Relaxed structures: SnGe6Si

Biaxial strain was applied to SnGe6Si in the (001) plane. Positive strain is tensile. The atoms and the rest of the lattice relaxed, so that the only stress is the imposed one.

SnGe6Si (I-4), relaxed in LDA (GPAW):
{"group": "I-4", "cell": {"a": 5.703, "c": 11.392}, "sites": [["Ge", "2a", 0, 0, 0], ["Ge", "2c", 0, 0.5, 0.25], ["Ge", "8g", 0.2342, 0.7421, 0.3806], ["Si", "2b", 0, 0, 0.5], ["Sn", "2d", 0, 0.5, 0.75]]}

SnGe6Si (I-4), +1% biaxial strain in the (001) plane, relaxed in r2SCAN (our DFT code):
{"group": "I-4", "cell": {"a": 5.812, "c": 11.414}, "sites": [["Ge", "2a", 0, 0, 0], ["Ge", "2c", 0, 0.5, 0.25], ["Ge", "8g", 0.2335, 0.7421, 0.3807], ["Si", "2b", 0, 0, 0.5], ["Sn", "2d", 0, 0.5, 0.75]]}

SnGe6Si (I-4), +1% biaxial strain in the (001) plane, relaxed in PBEsol (our DFT code):
{"group": "I-4", "cell": {"a": 5.807, "c": 11.394}, "sites": [["Ge", "2a", 0, 0, 0], ["Ge", "2c", 0, 0.5, 0.25], ["Ge", "8g", 0.2334, 0.7421, 0.3809], ["Si", "2b", 0, 0, 0.5], ["Sn", "2d", 0, 0.5, 0.75]]}

SnGe6Si (I-4), +1% biaxial strain in the (001) plane, relaxed in HSE06 (our DFT code):
{"group": "I-4", "cell": {"a": 5.818, "c": 11.428}, "sites": [["Ge", "2a", 0, 0, 0], ["Ge", "2c", 0, 0.5, 0.25], ["Ge", "8g", 0.2338, 0.7425, 0.3806], ["Si", "2b", 0, 0, 0.5], ["Sn", "2d", 0, 0.5, 0.75]]}

SnGe6Si (I-4), +2% biaxial strain in the (001) plane, relaxed in r2SCAN (our DFT code):
{"group": "I-4", "cell": {"a": 5.869, "c": 11.328}, "sites": [["Ge", "2a", 0, 0, 0], ["Ge", "2c", 0, 0.5, 0.25], ["Ge", "8g", 0.2335, 0.7422, 0.3807], ["Si", "2b", 0, 0, 0.5], ["Sn", "2d", 0, 0.5, 0.75]]}

SnGe6Si (I-4), +2% biaxial strain in the (001) plane, relaxed in PBEsol (our DFT code):
{"group": "I-4", "cell": {"a": 5.864, "c": 11.299}, "sites": [["Ge", "2a", 0, 0, 0], ["Ge", "2c", 0, 0.5, 0.25], ["Ge", "8g", 0.2334, 0.7422, 0.3809], ["Si", "2b", 0, 0, 0.5], ["Sn", "2d", 0, 0.5, 0.75]]}

SnGe6Si (I-4), +2% biaxial strain in the (001) plane, relaxed in HSE06 (our DFT code):
{"group": "I-4", "cell": {"a": 5.876, "c": 11.343}, "sites": [["Ge", "2a", 0, 0, 0], ["Ge", "2c", 0, 0.5, 0.25], ["Ge", "8g", 0.2339, 0.7426, 0.3806], ["Si", "2b", 0, 0, 0.5], ["Sn", "2d", 0, 0.5, 0.75]]}

SnGe6Si (I-4), +3% biaxial strain in the (001) plane, relaxed in r2SCAN (our DFT code):
{"group": "I-4", "cell": {"a": 5.927, "c": 11.243}, "sites": [["Ge", "2a", 0, 0, 0], ["Ge", "2c", 0, 0.5, 0.25], ["Ge", "8g", 0.2336, 0.7423, 0.3807], ["Si", "2b", 0, 0, 0.5], ["Sn", "2d", 0, 0.5, 0.75]]}

SnGe6Si (I-4), +3% biaxial strain in the (001) plane, relaxed in PBEsol (our DFT code):
{"group": "I-4", "cell": {"a": 5.922, "c": 11.203}, "sites": [["Ge", "2a", 0, 0, 0], ["Ge", "2c", 0, 0.5, 0.25], ["Ge", "8g", 0.2335, 0.7423, 0.3809], ["Si", "2b", 0, 0, 0.5], ["Sn", "2d", 0, 0.5, 0.75]]}

SnGe6Si (I-4), +3% biaxial strain in the (001) plane, relaxed in LDA (GPAW):
{"group": "I-4", "cell": {"a": 5.874, "c": 11.105}, "sites": [["Ge", "2a", 0, 0, 0], ["Ge", "2c", 0, 0.5, 0.25], ["Ge", "8g", 0.2344, 0.7423, 0.3806], ["Si", "2b", 0, 0, 0.5], ["Sn", "2d", 0, 0.5, 0.75]]}

SnGe6Si (I-4), +3% biaxial strain in the (001) plane, relaxed in HSE06 (our DFT code):
{"group": "I-4", "cell": {"a": 5.933, "c": 11.237}, "sites": [["Ge", "2a", 0, 0, 0], ["Ge", "2c", 0, 0.5, 0.25], ["Ge", "8g", 0.2338, 0.7426, 0.3807], ["Si", "2b", 0, 0, 0.5], ["Sn", "2d", 0, 0.5, 0.75]]}

SnGe6Si (I-4), +3% biaxial strain in the (001) plane, other dimensions held, relaxed in r2SCAN (our DFT code):
{"group": "I-4", "cell": {"a": 5.927, "c": 11.498}, "sites": [["Ge", "2a", 0, 0, 0], ["Ge", "2c", 0, 0.5, 0.25], ["Ge", "8g", 0.2337, 0.7425, 0.3805], ["Si", "2b", 0, 0, 0.5], ["Sn", "2d", 0, 0.5, 0.75]]}

SnGe6Si (I-4), +3% biaxial strain in the (001) plane, other dimensions held, relaxed in PBEsol (our DFT code):
{"group": "I-4", "cell": {"a": 5.922, "c": 11.488}, "sites": [["Ge", "2a", 0, 0, 0], ["Ge", "2c", 0, 0.5, 0.25], ["Ge", "8g", 0.2336, 0.7426, 0.3807], ["Si", "2b", 0, 0, 0.5], ["Sn", "2d", 0, 0.5, 0.75]]}

SnGe6Si (I-4), +3% biaxial strain in the (001) plane, other dimensions held, relaxed in HSE06 (our DFT code):
{"group": "I-4", "cell": {"a": 5.933, "c": 11.512}, "sites": [["Ge", "2a", 0, 0, 0], ["Ge", "2c", 0, 0.5, 0.25], ["Ge", "8g", 0.234, 0.7429, 0.3805], ["Si", "2b", 0, 0, 0.5], ["Sn", "2d", 0, 0.5, 0.75]]}
